Crystal record: AgNSe2 (Imm2)

AgNSe2 was derived from AgNO2 (Imm2) by replacing O by Se.

Method
We optimised the atoms and lattice with plane-wave r2SCAN+D3(BJ) in VASP, keeping the symmetry. For comparison we relaxed it with PBE+D3(BJ) (Quantum ESPRESSO) and optB88-vdW (VASP).

Computing times, on virtual CPUs of a shared server
Method | k-points | One run
r2SCAN+D3(BJ) (VASP) | 10×10×10 | not given
r2SCAN+D3(BJ) (GPAW) | 10×10×10 | 5.8 min on 8 CPUs
PBE+D3(BJ) (Quantum ESPRESSO) | 10×10×10 | not given
optB88-vdW (VASP) | 10×10×10 | not given
One run is the wall time to compute the 4-atom cell from scratch, at fixed geometry with those k-points, plus any analysis of its bands, orbitals and charges, which differs between methods.

The cell's proportions changed by 70% as it relaxed. A machine-learned potential finds that this structure, once disturbed, distorts and gains at least 32 meV per atom. The density of states is a broadened average over interpolated bands, and can be 20% or more from the value at the Fermi level itself. The Fermi velocity is from interpolated bands, which at times puts it 10 to 20% too low.

Properties
Property | Method and value
Formation energy (eV/atom) | r2SCAN+D3(BJ) gives 0.544, PBE+D3(BJ) gives 0.555
Volume per atom (Å³) | r2SCAN+D3(BJ) gives 19.97, PBE+D3(BJ) gives 19.52, optB88-vdW gives 20.81
Density of states at E_F (states/eV per atom) | r2SCAN+D3(BJ) gives 0.42, PBE+D3(BJ) gives 0.50, optB88-vdW gives 0.47
Mean Fermi velocity (10⁵ m/s) | r2SCAN+D3(BJ) gives 5.2, PBE+D3(BJ) gives 4.8, optB88-vdW gives 4.7

It has no band gap in r2SCAN+D3(BJ).

Stability
In r2SCAN+D3(BJ) it is unstable against its elements.

Structure
The crystal is orthorhombic (Imm2). Its primitive cell in extended XYZ format, in Å:
4
Lattice="-1.4679 5.1061 2.6643 1.4679 -5.1061 2.6643 1.4679 5.1061 -2.6643" pbc="T T T"
N 0 0 1.878
Se 0 1.497 2.908
Se 1.468 3.609 0.244
Ag 0 0 5.094